Relaxed structures: Y3WO7

One point defect at a time was put into Y3WO7: O vacancy (site 2 of 5); W vacancy; Y-on-W antisite. The perfect cell has 44 atoms. Its lattice was held, and the atoms relaxed.

Y3WO7 (C2221), relaxed in r2SCAN:
{"group": "C222_1", "cell": {"a": 7.52, "b": 10.449, "c": 7.419}, "sites": [["O", "4b", 0, 0.1287, 0.25], ["O", "4b", 0, 0.1402, 0.75], ["O", "4b", 0, 0.4481, 0.75], ["O", "8c", 0.1754, 0.3689, 0.0377], ["O", "8c", 0.2045, 0.3767, 0.4803], ["W", "4a", 0.0029, 0.5, 0], ["Y", "4a", 0.0387, 0, 0], ["Y", "8c", 0.2345, 0.2667, 0.7586]]}

Y3WO7 (C2221), relaxed in PBEsol:
{"group": "C222_1", "cell": {"a": 7.477, "b": 10.383, "c": 7.392}, "sites": [["O", "4b", 0, 0.1287, 0.25], ["O", "4b", 0, 0.1398, 0.75], ["O", "4b", 0, 0.4462, 0.75], ["O", "8c", 0.1753, 0.3682, 0.0397], ["O", "8c", 0.2061, 0.3765, 0.4809], ["W", "4a", 0.0026, 0.5, 0], ["Y", "4a", 0.0394, 0, 0], ["Y", "8c", 0.2338, 0.2675, 0.7598]]}

A neutral O vacancy (site 2 of 5) in Y3WO7 (C2221), 44-atom cell, relaxed in r2SCAN:
43
Lattice="-7.5197 0 0 3.7599 -5.2247 7.4189 3.7599 5.2247 7.4189" pbc="T T T"
W -3.785 0.009 0.096
O -3.776 -0.694 1.782
O -2.515 1.333 3.632
Y 0.308 -0.007 3.732
O -5.25 1.278 3.681
O -2.421 -1.394 3.915
O -5.277 -1.31 3.86
W -3.755 -0.011 4.285
Y -1.99 2.418 5.51
O -3.76 -3.874 5.564
Y -1.79 -2.712 5.578
Y 1.79 -2.712 5.551
O 0 -1.45 5.564
O 0 1.352 5.564
Y 1.99 2.418 5.618
O -3.76 3.807 5.564
W -3.765 -0.011 6.844
O -1.345 3.974 7.085
O 2.421 -1.394 7.213
O 1.506 3.983 7.224
O -2.243 -1.31 7.269
Y -0.308 -0.007 7.396
O -2.269 1.278 7.448
Y 3.475 5.2 7.387
O 2.515 1.333 7.496
O 1.489 -3.959 7.634
O -1.252 -3.85 7.772
O -0.002 1.451 9.225
Y -1.745 2.811 9.166
O 3.772 3.866 9.226
O 3.762 -3.774 9.322
Y 1.997 -2.44 9.277
O -0.012 -1.358 9.321
O 3.776 -0.694 9.346
Y 1.763 2.785 9.271
Y -2.014 -2.414 9.382
O 5.012 1.375 10.775
O 2.271 1.266 10.914
W 3.785 0.009 11.032
Y 0.285 -0.024 11.161
O 2.254 -1.241 11.323
O 5.105 -1.25 11.462
O 3.76 0.596 12.983

A neutral O vacancy (site 2 of 5) in Y3WO7 (C2221), 44-atom cell, relaxed in PBEsol:
43
Lattice="-7.4767 0 0 3.7383 -5.1913 7.3923 3.7383 5.1913 7.3923" pbc="T T T"
W -3.762 0.012 0.095
O -3.754 -0.705 1.786
O -2.508 1.331 3.609
Y 0.311 -0.009 3.718
O -5.225 1.269 3.663
O -5.249 -1.304 3.841
O -2.399 -1.386 3.894
W -3.735 -0.013 4.258
O -3.738 -3.849 5.544
Y 1.783 -2.69 5.532
O 0 -1.436 5.544
O 0 1.34 5.544
Y -1.985 2.392 5.489
O -3.738 3.785 5.544
Y -1.783 -2.69 5.557
Y 1.985 2.392 5.599
W -3.742 -0.013 6.83
O -1.34 3.942 7.051
O 2.399 -1.386 7.195
O -2.227 -1.304 7.248
O 1.507 3.953 7.199
Y -0.311 -0.009 7.37
O -2.251 1.269 7.425
Y 3.45 5.166 7.359
O 2.508 1.331 7.48
O 1.493 -3.93 7.605
O -1.247 -3.815 7.757
Y -1.729 2.801 9.123
Y 1.989 -2.418 9.246
O 0 1.437 9.186
Y 1.75 2.774 9.235
O 3.752 3.842 9.192
O 3.739 -3.755 9.294
O -0.014 -1.349 9.289
O 3.754 -0.705 9.303
Y -2.009 -2.391 9.358
O 4.986 1.376 10.724
O 2.245 1.262 10.876
W 3.762 0.012 10.994
Y 0.288 -0.025 11.121
O 2.232 -1.238 11.281
O 5.078 -1.249 11.43
O 3.738 0.604 12.937

A neutral W vacancy in Y3WO7 (C2221), 44-atom cell, relaxed in r2SCAN:
{"group": "C2", "cell": {"a": 18.148, "b": 7.52, "c": 10.449, "beta": 125.15}, "sites": [["O", "4c", 0.0069, 0.4936, 0.8766], ["O", "4c", 0.0132, 0.0093, 0.8824], ["O", "4c", 0.0135, 0.0503, 0.3943], ["O", "4c", 0.0246, 0.4191, 0.3995], ["O", "4c", 0.1197, 0.7453, 0.477], ["O", "4c", 0.1209, 0.7523, 0.7526], ["O", "4c", 0.1228, 0.2488, 0.6829], ["O", "4c", 0.127, 0.7497, 0.1945], ["O", "4c", 0.1394, 0.2453, 0.2687], ["O", "4c", 0.1494, 0.257, 0.0043], ["O", "4c", 0.2258, 0.0683, 0.6073], ["O", "4c", 0.2281, 0.5939, 0.0954], ["O", "4c", 0.2328, 0.4426, 0.6089], ["O", "4c", 0.2395, 0.9469, 0.1224], ["W", "2b", 0, 0.2521, 0.5], ["W", "4c", 0.2397, 0.7479, 0.2448], ["Y", "2a", 0, 0.252, 0], ["Y", "2b", 0, 0.7887, 0.5], ["Y", "4c", 0.1189, 0.9809, 0.3448], ["Y", "4c", 0.1192, 0.484, 0.8559], ["Y", "4c", 0.1263, 0.5132, 0.3473], ["Y", "4c", 0.1285, 0.0196, 0.8671], ["Y", "4c", 0.242, 0.7094, 0.7379]]}

A neutral W vacancy in Y3WO7 (C2221), 44-atom cell, relaxed in PBEsol:
{"group": "C2", "cell": {"a": 18.066, "b": 7.477, "c": 10.383, "beta": 125.08}, "sites": [["O", "4c", 0.0066, 0.507, 0.637], ["O", "4c", 0.0134, 0.9902, 0.6447], ["O", "4c", 0.0135, 0.9511, 0.1331], ["O", "4c", 0.0256, 0.5805, 0.1512], ["O", "4c", 0.1195, 0.2549, 0.2618], ["O", "4c", 0.1208, 0.2476, 0.9891], ["O", "4c", 0.1231, 0.7513, 0.0614], ["O", "4c", 0.1262, 0.2505, 0.5575], ["O", "4c", 0.1394, 0.755, 0.5103], ["O", "4c", 0.1495, 0.7424, 0.7939], ["O", "4c", 0.2253, 0.9325, 0.3439], ["O", "4c", 0.2271, 0.4055, 0.8613], ["O", "4c", 0.2329, 0.5562, 0.3573], ["O", "4c", 0.2398, 0.0514, 0.8573], ["W", "2a", 0, 0.7485, 0], ["W", "4c", 0.2396, 0.2521, 0.7348], ["Y", "2a", 0, 0.2106, 0], ["Y", "2b", 0, 0.7484, 0.5], ["Y", "4c", 0.1183, 0.5165, 0.8824], ["Y", "4c", 0.1186, 0.0198, 0.3936], ["Y", "4c", 0.1266, 0.4865, 0.4065], ["Y", "4c", 0.1284, 0.9798, 0.8898], ["Y", "4c", 0.2417, 0.2915, 0.246]]}

A neutral Y-on-W antisite in Y3WO7 (C2221), 44-atom cell, relaxed in r2SCAN:
{"group": "C2", "cell": {"a": 18.148, "b": 7.52, "c": 10.449, "beta": 125.15}, "sites": [["O", "4c", 0.008, 0.5182, 0.8767], ["O", "4c", 0.012, 0.0483, 0.3923], ["O", "4c", 0.0142, 0.981, 0.8834], ["O", "4c", 0.0216, 0.4198, 0.3963], ["O", "4c", 0.1203, 0.7453, 0.4814], ["O", "4c", 0.1228, 0.7535, 0.755], ["O", "4c", 0.1249, 0.2465, 0.6821], ["O", "4c", 0.1333, 0.2451, 0.2626], ["O", "4c", 0.1342, 0.7514, 0.2163], ["O", "4c", 0.1405, 0.257, 0.9986], ["O", "4c", 0.2231, 0.598, 0.0909], ["O", "4c", 0.2263, 0.0596, 0.6101], ["O", "4c", 0.2319, 0.4477, 0.6104], ["O", "4c", 0.2384, 0.9507, 0.1195], ["W", "2b", 0, 0.2479, 0.5], ["W", "4c", 0.249, 0.7487, 0.2514], ["Y", "2a", 0, 0.2521, 0], ["Y", "2a", 0, 0.7494, 0], ["Y", "2b", 0, 0.7869, 0.5], ["Y", "4c", 0.1178, 0.4822, 0.851], ["Y", "4c", 0.1204, 0.9834, 0.3538], ["Y", "4c", 0.1265, 0.5116, 0.3547], ["Y", "4c", 0.1266, 0.0196, 0.8659], ["Y", "4c", 0.245, 0.7144, 0.7426]]}

A neutral Y-on-W antisite in Y3WO7 (C2221), 44-atom cell, relaxed in PBEsol:
{"group": "C2", "cell": {"a": 18.066, "b": 7.477, "c": 10.383, "beta": 125.08}, "sites": [["O", "4c", 0.0076, 0.4826, 0.6387], ["O", "4c", 0.0118, 0.9536, 0.1321], ["O", "4c", 0.0144, 0.0184, 0.6449], ["O", "4c", 0.0226, 0.5807, 0.1489], ["O", "4c", 0.1202, 0.2551, 0.2586], ["O", "4c", 0.1227, 0.2465, 0.9905], ["O", "4c", 0.125, 0.7539, 0.0665], ["O", "4c", 0.1332, 0.7551, 0.5041], ["O", "4c", 0.1336, 0.2485, 0.5503], ["O", "4c", 0.1404, 0.7425, 0.7819], ["O", "4c", 0.2215, 0.4008, 0.855], ["O", "4c", 0.2261, 0.9413, 0.3424], ["O", "4c", 0.2325, 0.5508, 0.3545], ["O", "4c", 0.2388, 0.0474, 0.8584], ["W", "2a", 0, 0.7527, 0], ["W", "4c", 0.2488, 0.251, 0.7469], ["Y", "2a", 0, 0.2122, 0], ["Y", "2b", 0, 0.2509, 0.5], ["Y", "2b", 0, 0.7478, 0.5], ["Y", "4c", 0.1169, 0.5182, 0.8846], ["Y", "4c", 0.1203, 0.0171, 0.3874], ["Y", "4c", 0.1266, 0.9802, 0.8873], ["Y", "4c", 0.127, 0.4881, 0.3997], ["Y", "4c", 0.2449, 0.2865, 0.2475]]}
